Monoclinic Cd6ZnHg3Se2Te8 from first principles

This crystal was derived from Cd3Hg2SeTe4 (R3m; itself made from CdTe by substitution) by replacing 25% of the Hg by Zn in an ordered pattern.

Method
We optimised the atoms and lattice with plane-wave PBEsol in our DFT code, keeping the symmetry. We then ran the hybrid HSE06 (VASP) on the result. For comparison we relaxed it with the machine-learned potential PET-MAD-S 1.6.

Computing times, on virtual CPUs of a shared Intel Xeon server
Method | k-points | One run
PBEsol (our DFT code) | 5×3×1 | 2.7 min on 4 CPUs
HSE06 (VASP) | 3×2×1 | not given
PET-MAD-S 1.6 | n/a | under 1 s on 1 CPU
One run is the wall time to compute the 20-atom cell from scratch, at fixed geometry with those k-points, plus any analysis of its bands, orbitals and charges, which differs between methods.

Spin-orbit coupling is left out of the properties listed below, though the crystal holds Hg and Te.

Structure
The crystal is monoclinic (Pm). Its primitive cell in POSCAR format:
Cd6ZnHg3Se2Te8
1.0
-2.2549 -3.9056 0
6.7614 -3.9037 -0.0014
-2.2567 1.3029 18.3931
Se Cd Te Zn Hg
2 6 8 1 3
Direct
0 0.9481 0.8495
0.5 0.4498 0.8463
0 0.9956 0.9928
0.5 0.4982 0.9892
0.5 0.102 0.8104
0 0.6029 0.8064
0 0.1975 0.6026
0.5 0.702 0.5992
0.5 0.051 0.6574
0 0.5512 0.6528
0 0.1346 0.4502
0.5 0.664 0.4463
0 0.7516 0.2574
0.5 0.2516 0.2494
0.5 0.8472 0.0476
0 0.3494 0.0437
0 0.7996 0.4009
0.5 0.303 0.4021
0.5 0.8975 0.2001
0 0.4031 0.1956

Zn has 4 Te at 2.64 to 2.68 Å; Hg has 4 Te at 2.79 to 2.82 Å.

Properties
Property | PBEsol | HSE06 | PET-MAD-S 1.6
Band gap (eV) | 0.00 | 0.74 | n/a
Formation energy (eV/atom) | −0.333 | n/a | −0.495
Volume per atom (Å³) | 32.38 | n/a | 33.30
Bulk modulus (GPa) | n/a | n/a | 41

It has no band gap in PBEsol.

Stability
At 0 K, PET-MAD-S 1.6 finds no imaginary vibration in a supercell of 80 atoms.